Relaxed structures: BaSr2Ca3

In BaSr2Ca3, every Ba atom was replaced by K, Rb or La. Each began in the structure of BaSr2Ca3, and the atoms and the lattice relaxed within its symmetry.

BaSr2Ca3 (P4/mmm), relaxed in PBEsol (our DFT code):
{"group": "P4/mmm", "cell": {"a": 4.592, "c": 13.351}, "sites": [["Ba", "1a", 0, 0, 0], ["Ca", "1d", 0.5, 0.5, 0.5], ["Ca", "2h", 0.5, 0.5, 0.1741], ["Sr", "2g", 0, 0, 0.336]]}

BaSr2Ca3 (P4/mmm), relaxed in PBEsol+D3(BJ) (GPAW):
{"group": "P4/mmm", "cell": {"a": 4.479, "c": 13.192}, "sites": [["Ba", "1a", 0, 0, 0], ["Ca", "1d", 0.5, 0.5, 0.5], ["Ca", "2h", 0.5, 0.5, 0.1731], ["Sr", "2g", 0, 0, 0.3357]]}

KSr2Ca3 (P4/mmm), relaxed in PBEsol+D3(BJ) (GPAW):
{"group": "P4/mmm", "cell": {"a": 3.923, "c": 17.647}, "sites": [["Ca", "1d", 0.5, 0.5, 0.5], ["Ca", "2h", 0.5, 0.5, 0.1803], ["K", "1a", 0, 0, 0], ["Sr", "2g", 0, 0, 0.3407]]}

KSr2Ca3 (P4/mmm), relaxed in r2SCAN (VASP):
{"group": "P4/mmm", "cell": {"a": 4.095, "c": 18.482}, "sites": [["Ca", "1d", 0.5, 0.5, 0.5], ["Ca", "2h", 0.5, 0.5, 0.1834], ["K", "1a", 0, 0, 0], ["Sr", "2g", 0, 0, 0.342]]}

RbSr2Ca3 (P4/mmm), relaxed in PBEsol+D3(BJ) (GPAW):
{"group": "P4/mmm", "cell": {"a": 3.963, "c": 17.813}, "sites": [["Ca", "1d", 0.5, 0.5, 0.5], ["Ca", "2h", 0.5, 0.5, 0.1879], ["Rb", "1a", 0, 0, 0], ["Sr", "2g", 0, 0, 0.3446]]}

RbSr2Ca3 (P4/mmm), relaxed in r2SCAN (VASP):
{"group": "P4/mmm", "cell": {"a": 4.151, "c": 18.642}, "sites": [["Ca", "1d", 0.5, 0.5, 0.5], ["Ca", "2h", 0.5, 0.5, 0.1923], ["Rb", "1a", 0, 0, 0], ["Sr", "2g", 0, 0, 0.3467]]}

LaSr2Ca3 (P4/mmm), relaxed in PBEsol+D3(BJ) (GPAW):
{"group": "P4/mmm", "cell": {"a": 3.868, "c": 16.182}, "sites": [["Ca", "1d", 0.5, 0.5, 0.5], ["Ca", "2h", 0.5, 0.5, 0.151], ["La", "1a", 0, 0, 0], ["Sr", "2g", 0, 0, 0.3248]]}

RbSr2Ca3 (P4/mmm), held on the lattice of BaSr2Ca3, relaxed in PBEsol (our DFT code):
{"group": "P4/mmm", "cell": {"a": 4.591, "c": 13.352}, "sites": [["Ca", "1d", 0.5, 0.5, 0.5], ["Ca", "2h", 0.5, 0.5, 0.1898], ["Rb", "1a", 0, 0, 0], ["Sr", "2g", 0, 0, 0.3457]]}

RbSr2Ca3 (P4/mmm), held on the lattice of BaSr2Ca3, relaxed in PBEsol+D3(BJ) (GPAW):
{"group": "P4/mmm", "cell": {"a": 4.477, "c": 13.199}, "sites": [["Ca", "1d", 0.5, 0.5, 0.5], ["Ca", "2h", 0.5, 0.5, 0.1861], ["Rb", "1a", 0, 0, 0], ["Sr", "2g", 0, 0, 0.3447]]}
